Relaxed structures: ZrSiC2

In ZrSiC2, every Zr atom was replaced by Ti, Nb or Hf. Each began in the structure of ZrSiC2, and the atoms and the lattice relaxed within its symmetry.

ZrSiC2 (P63mc), relaxed in PBE (VASP):
{"group": "P6_3mc", "cell": {"a": 3.313, "c": 11.304}, "sites": [["C", "2a", 0, 0, 0.0177], ["C", "2b", "1/3", "2/3", 0.2363], ["Si", "2a", 0, 0, 0.1863], ["Zr", "2b", "1/3", "2/3", 0.4358]]}

TiSiC2 (P63mc), held on the lattice of ZrSiC2, relaxed in PBE (VASP):
{"group": "P6_3mc", "cell": {"a": 3.313, "c": 11.305}, "sites": [["C", "2a", 0, 0, 0.0092], ["C", "2b", "1/3", "2/3", 0.242], ["Si", "2a", 0, 0, 0.1872], ["Ti", "2b", "1/3", "2/3", 0.4376]]}
